Relaxed structures from a DFT study of C on As's site in As2Te3 (C2/m)

They can include metastable forms and reference structures, such as a clean host or a free molecule. Learned potentials proposed many of the starting structures, and made any amorphous part.

A periodic cell (As19CTe30, charge +1), relaxed in r2SCAN+rVV10 with forces of up to 0.16 eV/Å left:
50
Lattice="-0.8559 0 9.9521 7.3066 -10.0542 0.0239 7.3066 10.0542 0.0239" pbc="T T T"
Te 5.401 -6.074 0.403
Te 5.321 -2.042 0.406
Te 12.652 -0.022 0.357
Te 5.345 1.997 0.398
Te 5.432 6.04 0.397
As 2.831 2.05 1.335
As 2.795 -2.092 1.36
As 10.107 -0.039 1.429
As 10.204 -4.046 1.457
As 10.171 3.986 1.459
Te 7.445 -0.044 2.714
Te 7.523 -4.134 2.809
Te 7.498 4.076 2.835
Te 7.501 -8.279 3.005
Te 7.499 8.27 3.032
Te 3.695 -3.99 3.306
C 1.245 -0.006 3.319
Te 3.709 3.952 3.323
Te 10.925 -2.052 3.432
Te 3.288 -0.015 3.426
Te 10.905 2.012 3.424
As 8.448 -2.043 4.229
As 8.435 1.962 4.228
As 8.641 -6.062 4.348
As 8.649 5.97 4.379
As 5.253 -6.044 5.758
As 12.515 -0.009 5.762
As 5.292 6.025 5.761
As 5.387 -2.014 5.882
As 5.391 1.96 5.873
Te 10.111 -4.074 6.6
Te 2.871 -2.014 6.573
Te 10.059 -0.019 6.639
Te 2.878 1.981 6.583
Te 10.065 4.04 6.585
Te 6.232 -8.059 7.231
Te 6.259 8.045 7.231
Te 6.314 -4.091 7.311
Te 6.341 4.036 7.292
Te 6.338 -0.029 7.448
As 3.553 -4.048 8.521
As 3.595 4.027 8.509
As 10.898 -2.018 8.615
As 3.571 -0.029 8.608
As 10.887 1.96 8.641
Te 1.019 -0.004 9.531
Te 8.386 -6.022 9.584
Te 8.344 5.993 9.587
Te 8.365 -2.048 9.658
Te 8.347 1.988 9.667

A periodic cell (As39CTe60, charge +1), relaxed in r2SCAN+rVV10:
100
Lattice="-14.6132 0 -0.0479 -6.4507 10.0542 -9.9761 -6.4507 -10.0542 -9.9761" pbc="T T T"
Te -14.81 0 -19.655
As -17.373 0.005 -18.581
Te -19.986 0.004 -17.148
Te -12.613 1.778 -16.872
Te -12.615 -1.753 -16.819
Te -16.451 -1.988 -16.626
Te -24.089 0.008 -16.63
C -11.549 0.014 -16.586
Te -16.456 2 -16.63
As -18.897 -2 -15.632
As -18.906 2.015 -15.644
As -11.359 -4.007 -15.421
As -11.38 4.046 -15.45
As -15.06 -4 -14.382
As -22.336 -1.998 -14.355
As -15.088 0.004 -14.377
As -22.346 1.999 -14.359
As -15.064 4.004 -14.385
Te -10.23 -6.008 -13.392
Te -17.51 -4.001 -13.373
Te -17.528 0.009 -13.352
Te -17.515 4.008 -13.368
Te -10.251 6.013 -13.395
Te -10.178 -1.964 -13.314
Te -10.186 1.967 -13.31
Te -13.997 -6.015 -12.876
Te -21.292 -4.013 -12.904
Te -14.003 2.003 -12.852
Te -21.302 4.017 -12.909
Te -14.002 6.022 -12.883
Te -14.002 -1.995 -12.848
Te -21.256 0.004 -12.826
As -16.606 -5.959 -11.459
As -16.612 5.956 -11.464
As -9.286 -8.042 -11.376
As -9.334 -3.951 -11.429
As -16.602 -1.979 -11.413
As -16.604 1.993 -11.407
As -9.343 3.956 -11.436
As -9.292 8.047 -11.375
As -9.252 0.009 -11.318
Te -19.151 -5.988 -10.399
Te -19.155 5.988 -10.398
Te -11.85 -8.035 -10.343
Te -11.841 -4.007 -10.328
Te -19.153 -2.005 -10.33
Te -11.817 0.002 -10.299
Te -19.151 2.02 -10.322
Te -11.847 4.012 -10.322
Te -11.856 8.034 -10.337
Te -15.678 -8.042 -9.729
Te -8.321 -6.06 -9.669
Te -15.635 -4.009 -9.698
Te -15.636 0.005 -9.678
Te -15.636 4.028 -9.692
Te -8.323 6.072 -9.668
Te -15.693 8.052 -9.722
Te -8.316 -2.038 -9.635
Te -8.319 2.051 -9.644
As -18.176 -7.986 -8.711
As -18.185 8.003 -8.722
As -10.857 -6.033 -8.611
As -18.188 -4.005 -8.605
As -10.869 -2.009 -8.569
As -18.2 0.009 -8.608
As -10.873 2.024 -8.567
As -18.187 4.029 -8.588
As -10.854 6.044 -8.604
Te -13.489 -6.023 -7.183
Te -13.481 6.035 -7.17
Te -13.462 -2.005 -7.139
Te -6.154 0.016 -7.092
Te -13.457 2.021 -7.133
Te -6.129 -4.083 -7.038
Te -6.12 4.11 -7.027
Te -17.211 -6.064 -6.707
Te -9.949 -4.041 -6.654
Te -17.246 -2.021 -6.68
Te -9.932 0.004 -6.651
Te -17.241 2.034 -6.677
Te -9.935 4.047 -6.655
Te -17.2 6.08 -6.694
As -12.401 -4.031 -5.647
As -5.062 -1.996 -5.576
As -12.369 0.005 -5.604
As -5.057 2.032 -5.569
As -12.384 4.044 -5.639
As -15.952 -4.039 -4.478
As -15.962 -0.006 -4.47
As -15.935 4.037 -4.479
As -8.623 -2.021 -4.448
As -8.614 2.02 -4.437
Te -11.071 -2.022 -3.441
Te -3.788 0.004 -3.407
Te -11.068 2.026 -3.438
Te -14.873 -2.034 -2.963
Te -14.866 2.021 -2.965
Te -7.561 -0.004 -2.911
As -10.194 0.001 -1.538
Te -12.719 0.001 -0.467

A periodic cell (As19CTe30, charge +1), relaxed in r2SCAN+rVV10 with forces of up to 0.15 eV/Å left:
50
Lattice="-0.8559 0 9.9521 7.3066 -10.0542 0.0239 7.3066 10.0542 0.0239" pbc="T T T"
Te 5.411 -6.047 0.368
Te 5.269 -2.018 0.364
Te 12.669 -0.033 0.38
Te 5.383 2.039 0.386
Te 5.428 6.064 0.423
As 2.776 -2.038 1.308
As 10.183 -4.028 1.433
As 10.114 -0.065 1.426
As 2.87 2.079 1.371
As 10.205 4.009 1.507
Te 7.496 -4.097 2.726
Te 7.453 -0.011 2.713
Te 7.507 -8.217 2.836
Te 7.577 4.094 2.945
Te 3.791 -3.975 3.315
C 1.259 0.063 3.328
Te 3.666 3.997 3.347
Te 7.489 8.364 3.319
Te 10.89 -2.04 3.432
Te 3.31 0.044 3.422
Te 10.956 2 3.414
As 8.539 -6.069 4.248
As 8.41 -2.027 4.21
As 8.483 1.955 4.26
As 8.818 5.934 4.546
As 5.215 -6.029 5.691
As 5.348 -1.97 5.812
As 12.504 0.009 5.774
As 5.346 6.059 5.793
As 5.373 2.001 5.855
Te 2.835 -1.966 6.548
Te 10.163 -4.038 6.592
Te 2.859 2.055 6.603
Te 10.011 4.027 6.571
Te 10.055 -0.017 6.654
Te 6.226 -8.008 7.191
Te 6.271 -4.041 7.237
Te 6.346 4.039 7.316
Te 6.265 8.093 7.281
Te 6.327 0.001 7.41
As 3.54 -4.035 8.479
As 3.594 4.064 8.543
As 10.9 -2.04 8.601
As 3.579 0.062 8.584
As 10.892 1.93 8.689
Te 1.04 0.04 9.543
Te 8.381 -5.996 9.585
Te 8.353 -2.046 9.645
Te 8.355 6.011 9.605
Te 8.349 2.005 9.692

A periodic cell (As39CTe60, charge +1), relaxed in r2SCAN+rVV10:
100
Lattice="-14.6132 0 -0.0479 -6.4507 10.0542 -9.9761 -6.4507 -10.0542 -9.9761" pbc="T T T"
Te -14.842 0.005 -19.639
As -17.408 0.003 -18.57
Te -20.019 0.006 -17.141
Te -12.649 1.808 -16.891
Te -12.647 -1.718 -16.788
Te -16.48 -1.98 -16.623
Te -24.12 0.03 -16.623
C -11.582 0.045 -16.579
Te -16.494 2.01 -16.626
As -18.925 -1.997 -15.623
As -18.944 2.022 -15.639
As -11.434 4.022 -15.483
As -11.371 -4.049 -15.366
As -15.089 -3.993 -14.379
As -22.367 -1.985 -14.353
As -15.131 0.014 -14.378
As -15.109 4.01 -14.382
As -22.374 2.012 -14.35
Te -10.282 -6.007 -13.408
Te -17.542 -3.998 -13.377
Te -17.558 4.013 -13.36
Te -10.274 6.016 -13.369
Te -10.211 -1.955 -13.315
Te -17.57 0.018 -13.349
Te -10.217 1.98 -13.303
Te -14.03 -6.012 -12.875
Te -21.325 -4.008 -12.907
Te -14.042 2.011 -12.853
Te -21.331 4.021 -12.888
Te -14.045 6.024 -12.879
Te -14.04 -1.983 -12.847
Te -21.29 0.016 -12.818
As -16.642 -5.958 -11.462
As -16.657 5.959 -11.453
As -9.365 -3.938 -11.429
As -16.64 -1.972 -11.416
As -16.642 2.001 -11.4
As -9.37 3.97 -11.423
As -9.334 8.032 -11.375
As -9.312 -8.063 -11.349
As -9.287 0.029 -11.311
Te -19.184 -5.984 -10.406
Te -19.194 5.993 -10.378
Te -11.883 -8.035 -10.338
Te -11.872 -4.002 -10.329
Te -19.188 -2.005 -10.326
Te -11.854 0.011 -10.295
Te -19.187 2.023 -10.313
Te -11.876 4.018 -10.314
Te -11.891 8.034 -10.327
Te -15.71 -8.037 -9.733
Te -8.357 -6.055 -9.665
Te -15.67 -4.005 -9.703
Te -15.671 0.008 -9.679
Te -15.672 4.034 -9.686
Te -8.351 6.078 -9.654
Te -15.735 8.055 -9.712
Te -8.357 -2.035 -9.638
Te -8.349 2.053 -9.63
As -18.202 -7.979 -8.716
As -18.229 8.011 -8.697
As -10.894 -6.034 -8.613
As -18.219 -4.009 -8.607
As -10.911 -2.006 -8.564
As -18.233 0.004 -8.602
As -10.906 2.026 -8.556
As -18.225 4.025 -8.575
As -10.887 6.043 -8.593
Te -13.531 -6.019 -7.179
Te -13.514 6.039 -7.162
Te -6.173 -4.089 -7.052
Te -13.503 -1.998 -7.133
Te -6.193 -0.003 -7.094
Te -13.49 2.026 -7.123
Te -6.147 4.098 -7.005
Te -17.246 -6.058 -6.701
Te -17.286 -2.027 -6.672
Te -17.275 2.025 -6.671
Te -17.231 6.079 -6.68
Te -9.992 -4.036 -6.648
Te -9.968 0.003 -6.644
Te -9.971 4.05 -6.648
As -12.447 -4.027 -5.644
As -5.109 -2.012 -5.579
As -12.404 0.007 -5.595
As -5.094 2.01 -5.566
As -12.421 4.048 -5.629
As -15.98 -4.034 -4.455
As -16.002 -0.002 -4.459
As -15.976 4.044 -4.48
As -8.672 -2.023 -4.44
As -8.65 2.02 -4.434
Te -11.119 -2.021 -3.428
Te -3.828 0 -3.395
Te -11.104 2.029 -3.436
Te -14.905 2.031 -2.962
Te -14.906 -2.023 -2.946
Te -7.601 -0.003 -2.91
As -10.236 -0.004 -1.533
Te -12.756 0.009 -0.457

A periodic cell (As19CTe30, charge +1), relaxed in r2SCAN+rVV10 with forces of up to 0.14 eV/Å left:
50
Lattice="-0.8559 0 9.9521 7.3066 -10.0542 0.0239 7.3066 10.0542 0.0239" pbc="T T T"
Te 5.405 2.002 0.286
Te 5.476 6.057 0.306
Te 12.728 0.057 0.402
Te 5.398 -6.077 0.532
Te 5.293 -2.069 0.486
As 2.445 -2.141 1.334
As 10.158 0.097 1.366
As 2.963 2.124 1.357
As 10.235 -3.889 1.474
As 10.136 4.004 1.468
Te 7.317 3.934 2.537
Te 7.414 -0.043 2.63
Te 7.255 8.023 2.58
Te 7.557 -4.012 2.772
Te 3.793 4.065 3.318
Te 7.816 -8.307 3.368
Te 3.33 -4.024 3.446
Te 10.957 -1.981 3.397
Te 10.762 2.031 3.446
Te 3.506 -0.183 3.64
As 8.249 2 4.143
As 8.083 5.999 4.072
As 8.461 -1.944 4.215
As 8.673 -5.852 4.381
C 2.159 1.086 4.442
As 5.158 1.88 5.633
As 5.199 6.057 5.651
As 5.365 -2.076 5.832
As 12.705 0.039 5.808
As 5.525 -6.01 5.869
Te 2.541 1.878 6.374
Te 10.04 -3.974 6.631
Te 2.866 -2.114 6.648
Te 10.207 0.062 6.584
Te 10.307 4.038 6.566
Te 6.165 3.938 7.057
Te 6.276 0.038 7.193
Te 6.319 8.003 7.169
Te 6.396 -8.065 7.384
Te 6.412 -4.003 7.418
As 3.597 4.204 8.545
As 3.646 -4.052 8.614
As 10.927 -1.859 8.572
As 10.947 2.111 8.597
As 3.576 -0.228 8.695
Te 8.35 5.918 9.52
Te 8.402 -1.957 9.61
Te 1.007 -0.055 9.592
Te 8.382 2.039 9.564
Te 8.394 -6.045 9.693

A periodic cell (As39CTe60, charge +1), relaxed in r2SCAN+rVV10:
100
Lattice="-14.6132 0 -0.0479 -6.4507 10.0542 -9.9761 -6.4507 -10.0542 -9.9761" pbc="T T T"
Te -14.829 -0.035 -19.607
As -17.387 0.017 -18.563
Te -12.753 -2.085 -17.135
Te -19.982 0.007 -17.097
Te -16.471 -2.048 -16.631
Te -12.393 1.738 -16.592
Te -16.443 1.985 -16.646
Te -23.88 -0.025 -16.451
As -11.712 -3.991 -15.639
As -18.911 -1.996 -15.592
As -18.873 2.011 -15.591
C -10.743 1.082 -15.531
As -11.458 4.243 -15.444
As -15.122 -4.024 -14.379
As -15.076 -0.003 -14.355
As -22.369 1.919 -14.408
As -22.394 -2.053 -14.336
As -15.085 4.004 -14.324
Te -10.375 1.851 -13.615
Te -17.526 0.002 -13.351
Te -17.545 4.018 -13.36
Te -10.275 6.04 -13.367
Te -10.227 -6.035 -13.277
Te -17.553 -4.025 -13.329
Te -10.209 -2.049 -13.254
Te -14.076 -6.056 -12.869
Te -21.317 -4.068 -12.853
Te -14.026 -2.026 -12.864
Te -21.315 0 -12.878
Te -21.366 3.954 -12.917
Te -14.029 1.992 -12.816
Te -14.019 6.01 -12.829
As -16.618 -6.004 -11.459
As -9.307 -8.028 -11.367
As -9.338 -4.04 -11.407
As -16.621 -1.993 -11.413
As -16.653 2.021 -11.392
As -16.628 6.034 -11.361
As -9.352 8.081 -11.356
As -9.327 -0.126 -11.288
As -9.357 4.056 -11.251
Te -19.203 6.004 -10.352
Te -11.872 -8.046 -10.306
Te -19.167 -6.043 -10.311
Te -11.873 -4.048 -10.31
Te -19.176 -1.998 -10.343
Te -11.877 -0.032 -10.286
Te -19.189 2.024 -10.315
Te -11.916 3.99 -10.274
Te -11.906 8.044 -10.315
Te -15.683 -8.061 -9.705
Te -15.65 -4.024 -9.703
Te -15.665 0.013 -9.685
Te -8.395 5.97 -9.653
Te -15.714 8.026 -9.657
Te -8.323 -6.092 -9.594
Te -8.364 -2.01 -9.618
Te -8.384 2.018 -9.604
Te -15.67 4.024 -9.65
As -18.193 -8.011 -8.694
As -10.881 -6.051 -8.573
As -18.179 -3.974 -8.583
As -18.218 0.022 -8.621
As -18.2 4.019 -8.555
As -18.509 8.008 -8.616
As -10.958 -2.064 -8.54
As -10.931 1.999 -8.538
As -11.002 6.055 -8.534
Te -13.496 -6.049 -7.137
Te -13.495 -2.033 -7.126
Te -6.197 0.015 -7.095
Te -13.514 1.996 -7.079
Te -6.215 3.981 -7.118
Te -13.515 6.033 -7.107
Te -6.162 -3.963 -7.046
Te -17.247 -5.977 -6.682
Te -9.991 -4.038 -6.659
Te -17.26 -1.983 -6.681
Te -9.997 -0.021 -6.623
Te -17.304 2.013 -6.649
Te -10.012 4.014 -6.631
Te -17.38 6.067 -6.641
As -12.431 -4.05 -5.623
As -5.068 -1.93 -5.561
As -12.422 -0.002 -5.575
As -5.152 2.022 -5.605
As -12.416 3.985 -5.553
As -15.991 -4.065 -4.441
As -8.651 -2.037 -4.376
As -15.937 -0.043 -4.376
As -8.715 1.972 -4.42
As -15.976 4.002 -4.416
Te -11.09 -2.036 -3.36
Te -11.149 2.001 -3.408
Te -3.774 -0.002 -3.332
Te -14.891 -2.059 -2.885
Te -7.601 -0.016 -2.887
Te -14.886 1.998 -2.893
As -10.176 -0.102 -1.4
Te -12.769 0.003 -0.37

A periodic cell (As19CTe30, net moment 1 μB), relaxed in r2SCAN+rVV10 with forces of up to 0.13 eV/Å left:
50
Lattice="-0.8559 0 9.9521 7.3066 -10.0542 0.0239 7.3066 10.0542 0.0239" pbc="T T T"
Te 5.419 -6.071 0.402
Te 5.391 -2.029 0.387
Te 12.638 0.003 0.375
Te 5.392 2.035 0.386
Te 5.418 6.079 0.399
As 10.196 -4.019 1.447
As 2.86 -2.019 1.374
As 10.096 0.004 1.397
As 2.861 2.023 1.371
As 10.195 4.028 1.446
Te 7.414 0.006 2.726
Te 7.492 -4.131 2.788
Te 7.487 4.14 2.785
Te 7.511 -8.285 2.857
Te 7.509 8.289 2.851
Te 3.675 -3.978 3.348
Te 3.676 3.984 3.344
Te 10.881 -2.009 3.401
C 1.225 0.001 3.384
Te 3.313 0.003 3.438
Te 10.876 2.016 3.401
As 8.415 -2.024 4.213
As 8.411 2.033 4.213
As 8.561 -6.1 4.295
As 8.557 6.107 4.292
As 5.303 -6.039 5.775
As 5.376 -1.994 5.806
As 12.584 0.005 5.802
As 5.368 1.997 5.801
As 5.294 6.047 5.768
Te 10.128 -4.032 6.603
Te 2.864 -1.994 6.585
Te 10.119 0.005 6.602
Te 2.859 1.999 6.585
Te 10.135 4.041 6.604
Te 6.29 -8.049 7.272
Te 6.328 -4.026 7.262
Te 6.355 0.004 7.327
Te 6.32 4.029 7.255
Te 6.287 8.052 7.267
As 3.569 -4.015 8.524
As 3.565 4.02 8.522
As 10.884 -1.991 8.621
As 3.645 0.003 8.633
As 10.885 2 8.622
Te 8.368 -6.022 9.603
Te 8.341 -2.035 9.626
Te 1.093 0 9.554
Te 8.34 2.043 9.625
Te 8.37 6.03 9.597

A periodic cell (As39CTe60, net moment 1 μB), relaxed in r2SCAN+rVV10:
100
Lattice="-14.6132 0 -0.0479 -6.4507 10.0542 -9.9761 -6.4507 -10.0542 -9.9761" pbc="T T T"
Te -14.814 -0.005 -19.668
As -17.359 0.007 -18.588
Te -19.971 0.005 -17.13
Te -12.536 1.767 -16.959
Te -12.556 -1.743 -16.917
Te -23.991 -0.004 -16.65
Te -16.434 -2.004 -16.646
Te -16.441 1.99 -16.645
C -11.482 0.012 -16.421
As -18.869 -1.995 -15.626
As -18.875 2.015 -15.63
As -11.433 -3.908 -15.478
As -11.435 3.953 -15.492
As -15.059 -4.015 -14.363
As -22.354 -2.007 -14.363
As -15.083 -0.009 -14.381
As -22.368 1.976 -14.362
As -15.067 3.997 -14.37
Te -10.218 -6.005 -13.355
Te -17.502 -4.008 -13.358
Te -17.509 4.005 -13.362
Te -10.23 6.001 -13.363
Te -10.182 -1.96 -13.313
Te -17.519 -0.002 -13.347
Te -10.193 1.959 -13.305
Te -13.99 -6.031 -12.861
Te -21.29 -4.012 -12.894
Te -14.014 1.991 -12.851
Te -21.307 3.992 -12.895
Te -13.998 6.008 -12.864
Te -14.008 -2.003 -12.848
Te -21.271 -0.008 -12.837
As -9.281 -8.038 -11.393
As -16.599 -6.016 -11.429
As -9.316 -3.975 -11.43
As -16.597 -2.009 -11.4
As -16.603 1.99 -11.398
As -9.336 3.95 -11.436
As -16.615 5.983 -11.433
As -9.296 8.019 -11.396
As -9.25 -0.004 -11.324
Te -19.15 -6.015 -10.365
Te -19.162 6.008 -10.371
Te -11.842 -8.037 -10.341
Te -11.834 -4.005 -10.327
Te -19.15 -2.013 -10.311
Te -11.818 -0.003 -10.296
Te -19.154 2.015 -10.307
Te -11.849 4.006 -10.325
Te -11.849 8.029 -10.338
Te -15.636 -8.046 -9.712
Te -8.315 -6.057 -9.665
Te -15.637 -4.024 -9.693
Te -15.636 0.003 -9.682
Te -15.64 4.024 -9.693
Te -8.328 6.056 -9.673
Te -15.649 8.046 -9.712
Te -8.313 -2.031 -9.636
Te -8.317 2.037 -9.637
As -18.157 -8.027 -8.673
As -18.165 8.041 -8.678
As -10.856 -6.026 -8.615
As -18.198 -4.028 -8.599
As -10.866 -2.002 -8.576
As -18.199 0.013 -8.598
As -10.871 2.032 -8.58
As -18.199 4.053 -8.593
As -10.86 6.044 -8.61
Te -13.478 -6.022 -7.164
Te -13.485 6.043 -7.154
Te -6.137 -4.109 -7.061
Te -13.46 -1.997 -7.145
Te -6.152 0.015 -7.087
Te -13.462 2.021 -7.143
Te -6.139 4.133 -7.047
Te -17.226 -6.077 -6.684
Te -9.945 -4.042 -6.661
Te -17.254 -2.032 -6.678
Te -9.946 0.003 -6.658
Te -17.259 2.037 -6.675
Te -9.95 4.036 -6.66
Te -17.224 6.068 -6.675
As -12.388 -4.021 -5.649
As -5.068 -2.026 -5.593
As -12.38 0.012 -5.621
As -5.073 2.059 -5.583
As -12.393 4.047 -5.646
As -15.944 -4.05 -4.443
As -8.613 -2.033 -4.412
As -15.953 -0.013 -4.438
As -8.608 2.011 -4.406
As -15.936 4.027 -4.438
Te -11.057 -2.015 -3.402
Te -3.783 0.004 -3.392
Te -11.053 2.016 -3.4
Te -14.863 -2.028 -2.934
Te -7.546 -0.013 -2.897
Te -14.858 2 -2.931
As -10.152 -0.008 -1.485
Te -12.688 -0.004 -0.424

A periodic cell (As19CTe30, net moment 1 μB), relaxed in r2SCAN+rVV10 with forces of up to 0.11 eV/Å left:
50
Lattice="-0.8559 0 9.9521 7.3066 -10.0542 0.0239 7.3066 10.0542 0.0239" pbc="T T T"
Te 5.405 -6.012 0.308
Te 5.357 -1.971 0.303
Te 12.7 -0.03 0.409
Te 5.28 2.066 0.466
Te 5.378 6.093 0.517
As 10.134 -0.077 1.357
As 2.46 2.109 1.449
As 10.15 3.932 1.421
As 10.11 -4 1.458
As 2.938 -1.985 1.461
Te 7.285 -3.931 2.51
Te 7.26 -8.003 2.623
Te 7.364 0.04 2.562
Te 7.481 4.02 2.708
Te 3.732 -4.058 3.328
Te 10.732 -1.998 3.444
Te 10.881 1.992 3.363
Te 7.733 8.264 3.352
Te 3.491 0.063 3.499
Te 3.314 4.071 3.453
As 8.07 -5.956 4.084
As 8.204 -1.982 4.101
As 8.392 1.954 4.152
As 8.59 5.861 4.317
C 1.997 -0.984 4.483
As 5.138 -1.911 5.592
As 5.207 -6.012 5.697
As 12.746 -0.006 5.837
As 5.384 2.096 5.843
As 5.534 6.022 5.889
Te 2.525 -1.844 6.352
Te 10.315 -4.01 6.552
Te 10.24 -0.038 6.556
Te 2.865 2.122 6.603
Te 10.039 3.975 6.602
Te 6.158 -3.91 7.075
Te 6.327 -7.974 7.224
Te 6.247 -0.04 7.175
Te 6.43 4.013 7.439
Te 6.414 8.076 7.411
As 10.889 1.903 8.542
As 3.492 -4.148 8.586
As 10.933 -2.072 8.595
As 3.614 4.048 8.616
As 3.534 0.217 8.668
Te 8.353 -5.931 9.544
Te 8.365 -2.027 9.526
Te 0.986 0.062 9.639
Te 8.368 1.96 9.566
Te 8.317 6.063 9.691

A periodic cell (As39CTe60, net moment 1 μB), relaxed in r2SCAN+rVV10:
100
Lattice="-14.6132 0 -0.0479 -6.4507 10.0542 -9.9761 -6.4507 -10.0542 -9.9761" pbc="T T T"
Te -14.792 0.019 -19.617
As -17.347 0 -18.568
Te -19.936 0.005 -17.105
Te -12.723 2.092 -17.099
Te -16.43 2.04 -16.651
Te -16.397 -1.989 -16.649
Te -12.385 -1.767 -16.6
Te -23.819 -0.059 -16.514
As -11.508 -4.187 -15.559
As -18.824 -1.991 -15.594
As -18.866 2.018 -15.601
As -11.697 4.04 -15.634
C -10.804 -0.968 -15.464
As -22.329 -1.989 -14.456
As -15.051 -0.019 -14.36
As -22.431 2.009 -14.43
As -15.114 4.026 -14.392
As -15.054 -4.036 -14.33
Te -10.305 -1.895 -13.62
Te -17.508 -4.023 -13.352
Te -17.498 0.002 -13.372
Te -17.545 4.025 -13.361
Te -10.24 -6.058 -13.335
Te -10.232 2.042 -13.31
Te -10.229 6.058 -13.301
Te -21.341 -4.001 -12.916
Te -21.32 0.001 -12.924
Te -14.017 2.022 -12.868
Te -21.331 4.028 -12.916
Te -14.056 6.05 -12.883
Te -13.999 -6.037 -12.834
Te -13.999 -2.011 -12.818
As -9.335 4.006 -11.454
As -16.633 6.029 -11.455
As -9.341 -8.096 -11.376
As -16.635 -2.033 -11.407
As -9.318 0.091 -11.381
As -16.603 1.996 -11.44
As -9.289 8.023 -11.378
As -16.619 -6.078 -11.344
As -9.341 -4.122 -11.319
Te -19.165 2.01 -10.378
Te -11.882 -8.046 -10.312
Te -19.181 -6.033 -10.336
Te -11.891 -4.004 -10.297
Te -19.172 -2.022 -10.347
Te -11.86 0.034 -10.311
Te -11.851 4.045 -10.319
Te -19.171 6.049 -10.328
Te -11.844 8.046 -10.305
Te -8.358 -5.985 -9.652
Te -15.66 -4.015 -9.655
Te -8.366 -2.004 -9.674
Te -15.653 0.01 -9.693
Te -8.355 2.001 -9.688
Te -15.653 4.032 -9.723
Te -15.659 8.05 -9.692
Te -15.681 -8.046 -9.631
Te -8.308 6.07 -9.636
As -18.203 -3.997 -8.58
As -10.892 -1.976 -8.595
As -18.2 0.017 -8.648
As -10.914 2.062 -8.575
As -18.186 4.011 -8.639
As -10.839 6.061 -8.584
As -18.165 8.033 -8.631
As -18.462 -8.027 -8.53
As -10.952 -6.035 -8.539
Te -6.192 4.001 -7.151
Te -13.48 -6.019 -7.116
Te -6.213 -3.952 -7.132
Te -13.499 -1.983 -7.103
Te -6.206 0.016 -7.148
Te -13.481 2.05 -7.15
Te -13.469 6.063 -7.125
Te -17.306 -1.994 -6.675
Te -17.287 1.994 -6.701
Te -9.964 4.024 -6.655
Te -17.246 5.97 -6.698
Te -17.367 -6.039 -6.64
Te -9.984 -4.003 -6.649
Te -9.976 0.018 -6.644
As -12.388 -3.958 -5.571
As -5.152 -1.977 -5.631
As -12.407 0.024 -5.623
As -5.114 1.986 -5.635
As -12.405 4.052 -5.634
As -15.976 -4.025 -4.434
As -8.687 -1.985 -4.414
As -15.935 0.012 -4.404
As -8.649 2.011 -4.369
As -15.965 4.016 -4.417
Te -11.128 -1.99 -3.412
Te -3.762 0.007 -3.339
Te -11.082 2.025 -3.342
Te -14.872 -2.013 -2.92
Te -7.579 -0.001 -2.881
Te -14.865 2.016 -2.897
As -10.17 0.075 -1.364
Te -12.748 -0.005 -0.333

A periodic cell (As19CTe30, charge +1), relaxed in HSE06:
50
Lattice="-0.8559 0 9.9521 7.3066 -10.0542 0.0239 7.3066 10.0542 0.0239" pbc="T T T"
Te 12.639 -0.019 0.337
Te 5.375 -6.091 0.374
Te 5.301 -2.047 0.364
Te 5.331 1.997 0.36
Te 5.404 6.054 0.37
As 2.848 2.045 1.327
As 2.818 -2.086 1.35
As 10.125 -0.036 1.42
As 10.216 -4.041 1.454
As 10.186 3.977 1.457
Te 7.486 -0.038 2.719
Te 7.554 -4.137 2.806
Te 7.539 4.071 2.848
Te 7.521 -8.297 2.997
Te 7.524 8.283 3.041
Te 3.705 -3.992 3.28
C 1.272 -0.006 3.305
Te 3.717 3.951 3.297
Te 10.922 -2.052 3.417
Te 3.305 -0.012 3.435
Te 10.911 2.011 3.415
As 8.466 -2.047 4.215
As 8.46 1.967 4.227
As 8.66 -6.084 4.315
As 8.676 5.998 4.353
As 5.238 -6.048 5.787
As 12.492 -0.012 5.79
As 5.279 6.024 5.787
As 5.369 -2.008 5.895
As 5.38 1.961 5.893
Te 10.109 -4.07 6.605
Te 2.866 -2.034 6.593
Te 10.055 -0.021 6.646
Te 2.878 2.004 6.592
Te 10.06 4.042 6.593
Te 6.21 -8.062 7.243
Te 6.229 8.048 7.245
Te 6.279 -4.08 7.317
Te 6.304 4.034 7.31
Te 6.305 -0.027 7.455
As 3.536 -4.068 8.518
As 3.572 4.039 8.509
As 10.877 -2.012 8.625
As 3.554 -0.023 8.605
As 10.865 1.953 8.645
Te 8.397 -6.022 9.609
Te 1.038 -0.006 9.55
Te 8.364 5.991 9.616
Te 8.367 -2.046 9.675
Te 8.351 1.985 9.681

A periodic cell (As19CTe30, net moment 1 μB), relaxed in HSE06:
50
Lattice="-0.8559 0 9.9521 7.3066 -10.0542 0.0239 7.3066 10.0542 0.0239" pbc="T T T"
Te 5.392 -6.057 0.392
Te 5.371 -2.011 0.38
Te 12.626 0.004 0.358
Te 5.37 2.02 0.375
Te 5.392 6.065 0.388
As 2.872 -2.01 1.37
As 10.122 0.002 1.425
As 2.872 2.015 1.368
As 10.202 -4.046 1.462
As 10.202 4.051 1.464
Te 7.466 0.003 2.749
Te 7.508 -8.277 2.804
Te 7.507 -4.126 2.789
Te 7.504 4.131 2.786
Te 7.508 8.284 2.797
Te 3.646 -3.973 3.35
Te 3.652 3.977 3.347
Te 10.905 -2.025 3.412
C 1.194 0.002 3.374
Te 3.269 0.002 3.443
Te 10.904 2.031 3.413
As 8.456 -2.036 4.211
As 8.454 2.04 4.211
As 8.536 -6.141 4.255
As 8.528 6.146 4.25
As 5.294 -6.031 5.813
As 12.535 0.005 5.823
As 5.287 6.038 5.808
As 5.378 -1.993 5.878
As 5.372 1.999 5.874
Te 10.124 -4.044 6.615
Te 2.885 -2.013 6.604
Te 10.089 0.006 6.643
Te 2.88 2.017 6.603
Te 10.13 4.054 6.617
Te 6.25 -8.052 7.279
Te 6.322 -4.038 7.311
Te 6.315 4.043 7.305
Te 6.248 8.057 7.275
Te 6.351 0.004 7.39
As 3.56 -4.017 8.533
As 3.555 4.021 8.526
As 10.863 -2.005 8.634
As 3.626 0.001 8.625
As 10.861 2.015 8.633
Te 8.386 -6.026 9.618
Te 1.105 0.001 9.57
Te 8.388 6.03 9.618
Te 8.357 -2.024 9.673
Te 8.357 2.031 9.672
